Hg3Zn4S5Se2 (R3m)

Hg3Zn4S5Se2 was derived from Mg3Zn4S5Se2 (R3m; itself made from ZnS by substitution) by replacing Mg by Hg.

The geometry is from r2SCAN (VASP, 450 eV cutoff) under symmetry constraints. Single-point runs followed with the hybrid HSE06 (VASP). Values from PBEsol (VASP) and the machine-learned potential MACE-MPA-0 follow a separate relaxation.

Computing times, on virtual CPUs of a shared AMD EPYC server
Method | k-points | One run
r2SCAN (VASP) | 8×8×8 | 9.9 min on 16 CPUs
PBEsol (VASP) | 8×8×8 | 3.3 min on 12 CPUs
HSE06 (VASP) | 4×4×4 | 44 min on 16 CPUs
MACE-MPA-0 | n/a | under 1 s on 1 CPU
One run is the wall time to compute the 14-atom cell from scratch, at fixed geometry with those k-points, plus any analysis of its bands, orbitals and charges, which differs between methods.

Spin-orbit coupling is left out of the properties listed below, though the crystal holds Hg. The formation energy's elemental references include the S8 molecule.

data_Hg3Zn4S5Se2
_symmetry_space_group_name_H-M 'R3m'
_symmetry_Int_Tables_number 160
_cell_length_a 3.987
_cell_length_b 3.987
_cell_length_c 70.365
_cell_angle_alpha 90
_cell_angle_beta 90
_cell_angle_gamma 120
loop_
_atom_site_label
_atom_site_fract_x
_atom_site_fract_y
_atom_site_fract_z
Hg1 0 0 0.9936
Hg2 0 0 0.4757
Hg3 0 0 0.7156
S1 0 0 0.9578
S2 0 0 0.2482
S3 0 0 0.5383
S4 0 0 0.44
S5 0 0 0.064
Zn1 0 0 0.2813
Zn2 0 0 0.5714
Zn3 0 0 0.195
Zn4 0 0 0.097
Se1 0 0 0.1604
Se2 0 0 0.6783

Property | Method and value
Band gap (eV) | r2SCAN gives 0.15, HSE06 gives 0.71, PBEsol gives 0.00
Formation energy (eV/atom) | r2SCAN gives −0.584, PBEsol gives −0.477, MACE-MPA-0 gives −0.479
Volume per atom (Å³) | r2SCAN gives 23.06, PBEsol gives 22.63, MACE-MPA-0 gives 23.85
Bulk modulus (GPa) | MACE-MPA-0 gives 53

The r2SCAN gap is so narrow that the bands may be crossed or inverted.

At 0 K, MACE-MPA-0 finds no imaginary vibration in a supercell of 56 atoms.